Relaxed structures: AgTaF6

In AgTaF6, one F atom in 24 (site 1 of 2) was replaced by Cl or Br. All runs used one cell of 32 atoms, in which the atoms and the lattice relaxed.

AgTaF6 (P42/mcm), relaxed in PBEsol (VASP):
{"group": "P4_2/mcm", "cell": {"a": 5.0, "c": 9.367}, "sites": [["Ag", "2b", 0, 0, 0.25], ["F", "4i", 0.2292, 0.2292, 0], ["F", "8o", 0.3066, 0.3066, 0.357], ["Ta", "2c", 0.5, 0.5, 0]]}

Cl substituting for F (site 1 of 2) in AgTaF6 (P42/mcm), 1 in 24, relaxed in r2SCAN (VASP):
{"group": "Imm2", "cell": {"a": 7.113, "b": 18.518, "c": 7.241}, "sites": [["Ag", "4d", 0, 0.1303, 0.0115], ["Ag", "4d", 0, 0.3742, 0.0017], ["Cl", "2a", 0, 0, 0.1982], ["F", "2a", 0, 0, 0.7876], ["F", "2b", 0, 0.5, 0.2042], ["F", "2b", 0, 0.5, 0.7346], ["F", "4d", 0, 0.176, 0.328], ["F", "4d", 0, 0.1825, 0.7036], ["F", "4d", 0, 0.3177, 0.3051], ["F", "4d", 0, 0.3271, 0.6893], ["F", "8e", 0.1901, 0.427, 0.4641], ["F", "8e", 0.192, 0.0722, 0.5239], ["F", "8e", 0.2299, 0.2479, 0.0083], ["Ta", "2a", 0, 0, 0.5267], ["Ta", "2b", 0, 0.5, 0.4706], ["Ta", "4d", 0, 0.2517, 0.5074]]}

Cl substituting for F (site 1 of 2) in AgTaF6 (P42/mcm), 1 in 24, relaxed in PBEsol (VASP):
{"group": "Imm2", "cell": {"a": 7.2, "b": 18.587, "c": 7.169}, "sites": [["Ag", "4d", 0, 0.1281, 0.0157], ["Ag", "4d", 0, 0.3777, 0.007], ["Cl", "2a", 0, 0, 0.1837], ["F", "2a", 0, 0, 0.7789], ["F", "2b", 0, 0.5, 0.2027], ["F", "2b", 0, 0.5, 0.7392], ["F", "4d", 0, 0.1784, 0.3291], ["F", "4d", 0, 0.1826, 0.7055], ["F", "4d", 0, 0.3191, 0.3059], ["F", "4d", 0, 0.3274, 0.6987], ["F", "8e", 0.1881, 0.4275, 0.4659], ["F", "8e", 0.1903, 0.0717, 0.5112], ["F", "8e", 0.2338, 0.2445, 0.0129], ["Ta", "2a", 0, 0, 0.516], ["Ta", "2b", 0, 0.5, 0.473], ["Ta", "4d", 0, 0.2534, 0.5113]]}

Br substituting for F (site 1 of 2) in AgTaF6 (P42/mcm), 1 in 24, relaxed in r2SCAN (VASP):
{"group": "Imm2", "cell": {"a": 7.112, "b": 18.474, "c": 7.352}, "sites": [["Ag", "4d", 0, 0.1333, 0.0141], ["Ag", "4d", 0, 0.373, 0.0026], ["Br", "2a", 0, 0, 0.1935], ["F", "2a", 0, 0, 0.7935], ["F", "2b", 0, 0.5, 0.1964], ["F", "2b", 0, 0.5, 0.7189], ["F", "4d", 0, 0.1754, 0.3363], ["F", "4d", 0, 0.1844, 0.7059], ["F", "4d", 0, 0.3162, 0.3056], ["F", "4d", 0, 0.3289, 0.6867], ["F", "8e", 0.1895, 0.4266, 0.4512], ["F", "8e", 0.1918, 0.0725, 0.5328], ["F", "8e", 0.2294, 0.2473, 0.0108], ["Ta", "2a", 0, 0, 0.5378], ["Ta", "2b", 0, 0.5, 0.4594], ["Ta", "4d", 0, 0.2524, 0.5095]]}

Br substituting for F (site 1 of 2) in AgTaF6 (P42/mcm), 1 in 24, relaxed in PBEsol (VASP):
{"group": "Imm2", "cell": {"a": 7.207, "b": 18.565, "c": 7.277}, "sites": [["Ag", "4d", 0, 0.132, 0.9805], ["Ag", "4d", 0, 0.3778, 0.992], ["Br", "2a", 0, 0, 0.8219], ["F", "2a", 0, 0, 0.2158], ["F", "2b", 0, 0.5, 0.2768], ["F", "2b", 0, 0.5, 0.8058], ["F", "4d", 0, 0.1786, 0.6605], ["F", "4d", 0, 0.1855, 0.2928], ["F", "4d", 0, 0.318, 0.695], ["F", "4d", 0, 0.3301, 0.3024], ["F", "8e", 0.1873, 0.4272, 0.5477], ["F", "8e", 0.1898, 0.0719, 0.4805], ["F", "8e", 0.2337, 0.2416, 0.9839], ["Ta", "2a", 0, 0, 0.4735], ["Ta", "2b", 0, 0.5, 0.5385], ["Ta", "4d", 0, 0.2554, 0.4862]]}
